Relaxed structures: AgLi3H8N4

In AgLi3H8N4, every Ag atom was replaced by K, In or Tl. Each began in the structure of AgLi3H8N4, and the atoms and the lattice relaxed within its symmetry.

KLi3H8N4 (I-4), held on the lattice of AgLi3H8N4, relaxed in PBEsol (VASP):
{"group": "I-4", "cell": {"a": 4.875, "c": 11.099}, "sites": [["H", "8g", 0.0418, 0.1783, 0.5978], ["H", "8g", 0.0927, 0.7188, 0.8336], ["K", "2c", 0, 0.5, 0.25], ["Li", "2a", 0, 0, 0], ["Li", "4f", 0, 0.5, 0.0166], ["N", "8g", 0.2251, 0.7296, 0.9061]]}
